Relaxed structures: MgCdS2

In MgCdS2, a fraction x of the S atoms was replaced by Se. Every composition used one cell of 8 atoms with 4 of these sites, and the atoms and the lattice relaxed.

MgCdS2 (Cm), relaxed in PBEsol (our DFT code):
{"group": "Cm", "cell": {"a": 7.057, "b": 4.075, "c": 6.574, "beta": 90.0}, "sites": [["Cd", "2a", 0, 0, 0.5024], ["Mg", "2a", 0.3333, 0, 0.9961], ["S", "2a", 0.3334, 0, 0.3692], ["S", "2a", 0.4999, 0.5, 0.8863]]}

MgCdS2 (started in Cm), relaxed in r2SCAN (our DFT code):
{"group": "P3m1", "cell": {"a": 4.093, "c": 6.627}, "sites": [["Cd", "1b", "1/3", "2/3", 0.4971], ["Mg", "1a", 0, 0, 0.0033], ["S", "1a", 0, 0, 0.6329], ["S", "1b", "1/3", "2/3", 0.1127]]}

MgCdS2 (Cm), relaxed in LDA (CP2K):
{"group": "Cm", "cell": {"a": 7.04, "b": 4.066, "c": 6.555, "beta": 90.02}, "sites": [["Cd", "2a", 0.4992, 0.5, 0.502], ["Mg", "2a", 0.3342, 0, 0.9963], ["S", "2a", 0.0006, 0, 0.8854], ["S", "2a", 0.3327, 0, 0.3703]]}

MgCdSeS (Cm), relaxed in r2SCAN (our DFT code):
{"group": "Cm", "cell": {"a": 15.383, "b": 4.188, "c": 7.248, "beta": 118.09}, "sites": [["Cd", "2a", 0.2504, 0.5, 0.746], ["Cd", "2a", 0.2528, 0, 0.2579], ["Mg", "2a", 0.0046, 0, 0.3264], ["Mg", "2a", 0.4919, 0, 0.8358], ["S", "2a", 0.1866, 0, 0.5196], ["S", "2a", 0.4402, 0.5, 0.9413], ["Se", "2a", 0.1809, 0.5, 0.0155], ["Se", "2a", 0.4466, 0, 0.4448]]}

MgCdSeS (Cm), relaxed in LDA (CP2K):
{"group": "Cm", "cell": {"a": 15.211, "b": 4.158, "c": 7.188, "beta": 118.17}, "sites": [["Cd", "2a", 0.2504, 0.5, 0.747], ["Cd", "2a", 0.2518, 0, 0.2562], ["Mg", "2a", 0.005, 0, 0.3276], ["Mg", "2a", 0.491, 0, 0.8337], ["S", "2a", 0.1891, 0, 0.5228], ["S", "2a", 0.4394, 0.5, 0.9408], ["Se", "2a", 0.1818, 0.5, 0.0165], ["Se", "2a", 0.4456, 0, 0.4427]]}

MgCdSe2 (Cm), relaxed in PBEsol (our DFT code):
{"group": "Cm", "cell": {"a": 7.381, "b": 4.264, "c": 6.9, "beta": 90.0}, "sites": [["Cd", "2a", 0, 0, 0.5028], ["Mg", "2a", 0.3333, 0, 0.9964], ["Se", "2a", 0.3334, 0, 0.3703], ["Se", "2a", 0.4999, 0.5, 0.8845]]}
